Orthorhombic Ag3CuNi2Sn2 from first principles

The starting structure is that of Ni3Sn (P6_3/mmc), with 1/2 of the Ni replaced by Ag and 1/6 of the Ni replaced by Cu in one ordered arrangement.

Structure relaxed by PBEsol in a DFT program. Relaxed separately: the machine-learned potential PET-OMat-S.

Computing times, on virtual CPUs of a shared Intel Xeon (Granite Rapids) server
Method | k-points | One run
PBEsol | 8×7×7 | 5.1 min on 1 CPU
r2SCAN | 8×7×7 | 3.4 min on 1 CPU
PET-OMat-S | n/a | under 1 s on 1 CPU
One run is the wall time to compute the 8-atom cell from scratch, at fixed geometry with those k-points, plus any analysis of its bands, orbitals and charges, which differs between methods.

The density of states is a broadened average over interpolated bands, and can be 20% or more from the value at the Fermi level itself. The properties listed below are for a state with no moment on Ni.

The crystal is orthorhombic (Amm2). Its primitive cell in JSON:
{"lattice_angstrom": [[4.4294, 0.0, 0.0], [0.0, 2.911, 4.8272], [0.0, -2.911, 4.8272]], "species": ["Ni", "Ni", "Cu", "Ag", "Ag", "Ag", "Sn", "Sn"], "fractional": [[0.5, 0.1815, 0.6394], [0.5, 0.6394, 0.1815], [0.5, 0.1573, 0.1573], [0.0, 0.8434, 0.8434], [0.0, 0.3237, 0.8477], [0.0, 0.8477, 0.3237], [0.5, 0.6662, 0.6662], [0.0, 0.3408, 0.3408]]}

At 0 K, PET-OMat-S finds a vibration that is very soft or unstable. In PBEsol it is unstable against its elements.

Property | Method and value
Formation energy (eV/atom) | PBEsol gives 0.036, PET-OMat-S gives 0.061
Volume per atom (Å³) | PBEsol gives 15.56, PET-OMat-S gives 16.36
Bulk modulus (GPa) | PET-OMat-S gives 101
Density of states at E_F (states/eV per atom) | PBEsol gives 0.45

It has no band gap in PBEsol. With 11×10×10 k-points in place of 8×7×7, PBEsol gives a density of states at E_F of 0.49 states/eV per atom.